Relaxed structures: NaNbO3

In NaNbO3, every Na atom was replaced by Li, K or Ag. Each began in the structure of NaNbO3, and the atoms and the lattice relaxed within its symmetry.

NaNbO3 (R-3), relaxed in PBEsol (Quantum ESPRESSO):
{"group": "R-3", "cell": {"a": 5.332, "c": 15.627}, "sites": [["Na", "6c", 0, 0, 0.3587], ["Nb", "6c", 0, 0, 0.1493], ["O", "18f", 0.0115, 0.3988, 0.4281]]}

AgNbO3 (R-3), relaxed in PBEsol (Quantum ESPRESSO):
{"group": "R-3", "cell": {"a": 5.329, "c": 16.084}, "sites": [["Ag", "6c", 0, 0, 0.3598], ["Nb", "6c", 0, 0, 0.151], ["O", "18f", 0.0117, 0.6186, 0.431]]}

AgNbO3 (R-3), held on the lattice of NaNbO3, relaxed in PBEsol (Quantum ESPRESSO):
{"group": "R-3", "cell": {"a": 5.332, "c": 15.627}, "sites": [["Ag", "6c", 0, 0, 0.3623], ["Nb", "6c", 0, 0, 0.1505], ["O", "18f", 0.012, 0.6176, 0.4293]]}
